Crystal record: CoIn2O4 (Imma)

CoIn2O4 was modelled from NiGa2O4 (Imma) by replacing Ga by In, then replacing Ni by Co.

We optimised the atoms and lattice with plane-wave PBEsol in VASP, keeping the symmetry. We then ran TASK (VASP) on the result. For comparison we relaxed it with the machine-learned potential PET-OMat-S and r2SCAN (GPAW).

Computing times, on virtual CPUs of a shared Intel Xeon server
Method | k-points | One run
PBEsol (VASP) | 7×7×7 | not given
r2SCAN (GPAW) | 7×7×7 | 26 min on 8 CPUs
TASK (VASP) | 7×7×7 | not given
HSE06 (VASP) | 6×6×6 | not given
PET-OMat-S | n/a | under 1 s on 1 CPU
PBEsol+DMFT (w2dynamics) | 8×8×8 | not given
One run is the wall time to compute the 14-atom cell from scratch, at fixed geometry with those k-points, plus any analysis of its bands, orbitals and charges, which differs between methods. HSE06 (VASP) takes its exact exchange from every second k-point along each axis. DMFT's k-points and times are for primitive cells, which can have fewer atoms, and one run covers its bands and all the iterations of its loop.

PBEsol often misses the gap of magnetic compounds like this one. TASK is a meta-GGA for band gaps, whose exchange depends strongly on the kinetic energy density, with LDA correlation. The density of states is a broadened average over interpolated bands, and can be 20% or more from the value at the Fermi level itself. Bulk CoIn2O4 was computed with parallel spins. At its relaxed geometry under PBEsol, one antiparallel start ends about 15 meV per magnetic atom higher, and no other order was tried. A review of the runs doubts the density of states, as the average over energy may be far from the value at the Fermi level itself, and can even change the other way.

data_CoIn2O4
_symmetry_space_group_name_H-M 'Imma'
_symmetry_Int_Tables_number 74
_cell_length_a 6.088
_cell_length_b 6.385
_cell_length_c 8.982
_cell_angle_alpha 90
_cell_angle_beta 90
_cell_angle_gamma 90
loop_
_atom_site_label
_atom_site_fract_x
_atom_site_fract_y
_atom_site_fract_z
O1 0 0.026 0.2412
O2 0.2383 0.25 0.0156
Co1 0.25 0.25 0.25
In1 0 0 0
In2 0 0.25 0.6325

Property | PBEsol | PET-OMat-S | r2SCAN | TASK
Formation energy (eV/atom) | −1.311 | n/a | −1.581 | n/a
Spin moment per atom (μB) | 0.44 | n/a | 0.43 | 0.43
Volume per atom (Å³) | 12.47 | 13.09 | 12.61 | n/a
Bulk modulus (GPa) | n/a | 143 | n/a | n/a
Density of states within 0.4 eV of E_F (states/eV per atom) | 0.52 | n/a | 0.21 | 0.24

It has no band gap in PBEsol, and the states at the Fermi level are mainly Co d. Dynamical mean-field theory (PBEsol+DMFT in w2dynamics; U = 8.1 eV and J = 0.88 eV on Co d; a static U of 8 eV on O p) describes the paramagnet at 600 K. Such results depend on U and J, and a gap is typically 0.6 eV off. The paramagnet is an insulator, whose gap is set by a wide band with few states. It has a gap of about 1.0 eV and unscreened d moments of up to 2.9 μB.

At 0 K, PET-OMat-S finds no imaginary vibration at the zone centre.